Crystal record: MgMnB3O7 (Cmme)

The starting structure is that of CaAlB3O7 (Cmme), with Al replaced by Mn, and Ca replaced by Mg.

Method
VASP relaxed the atoms and the lattice in PBE+U, with PBE PAW potentials (B, O, Mg, Mn_pv), a 520 eV cutoff, Gaussian smearing of 0.05 eV, U = 3.9 eV on Mn d and 4×4×5 k-points along the computed cell's own vectors. r2SCAN was run once at that geometry, with no U, from the same starting spins. The spins are collinear and spin–orbit coupling is left out, so no moment has an orbital part. An atom's moment is the part within a sphere round it, so the atoms' moments needn't add up to the cell's. In a test, such moments on V to Ni lay typically 0.2 to 0.4 μB from measured ordered moments. In a test, a search of spin orders like the one below ended with antiparallel spins for three in four known antiferromagnets, and with parallel ones for seven in eight ferromagnets.

Computing times, on virtual CPUs of a shared Intel Xeon server
Method | k-points | Work | Runs | Total CPU time
PBE+U (VASP) | 4×4×5 | 1 cell of 24 atoms, relaxed | 3 | 32 min
r2SCAN (VASP) | 4×4×5 | 1 cell of 24 atoms, fixed geometry | 1 | 30 min
A total includes any relaxation, mostly from another method's geometry, and further runs for band edges, spin states, other properties or references, whose cells and meshes can differ.

A machine-learned potential finds that the relaxed structure, once disturbed, distorts and gains about 59 meV per atom or more. The PBE+U formation energy is against the pure elements, each relaxed by the same method but with no U on Mn. It includes the fitted corrections of Wang et al. (2021) that the Materials Project uses: −0.687 eV for each O and −1.668 eV for each Mn. In a test on known compounds, such values lay typically 0.05 eV per atom from measured enthalpies, and over 0.18 in one case of ten. It doesn't show whether the crystal is stable against other compounds.

Results
Property | Method and value
Net spin moment of the 24-atom cell | PBE+U gives 8.00 μB, r2SCAN gives 8.00 μB
Formation energy | PBE+U gives −2.612 eV/atom
Volume | PBE+U gives 8.83 Å³ per atom

In PBE+U the state given has parallel spins, and a gap at the computed k-points. Its spins started with sizes of 5 μB on Mn. The crystal was first relaxed from a start with parallel spins, and one other pattern of signs was then tried at that geometry. The first state is the one given. The other had antiparallel spins that cancel, and lay 6 meV per atom of Mn above it. So small a difference leaves the true order open. The relaxation kept the symmetry of the atoms and their starting spins. Any distortions of under 0.02 Å were then averaged out.

Structure
The crystal is orthorhombic, Cmme (No. 67), with a = 7.924 Å, b = 11.762 Å, c = 4.547 Å. These and the sites are of the conventional cell, and the computed one has 24 atoms.

Element | Site | Position | Spin moment in PBE+U (μB) | Spin moment in r2SCAN (μB)
B | 8m | 0, 0.1385, 0.4566 | 0.01 | 0.01
B | 4b | 1/4, 0, 1/2 | 0.01 | 0.01
O | 8m | 0, 0.6387, 0.2273 | −0.04 | −0.02
O | 16o | 0.1496, 0.0772, 0.3133 | 0.02 | 0.03
O | 4g | 0, 1/4, 0.3179 | −0.01 | −0.01
Mg | 4e | 1/4, 1/4, 0 | 0.00 | 0.00
Mn | 4c | 0, 0, 0 | 3.88 | 3.76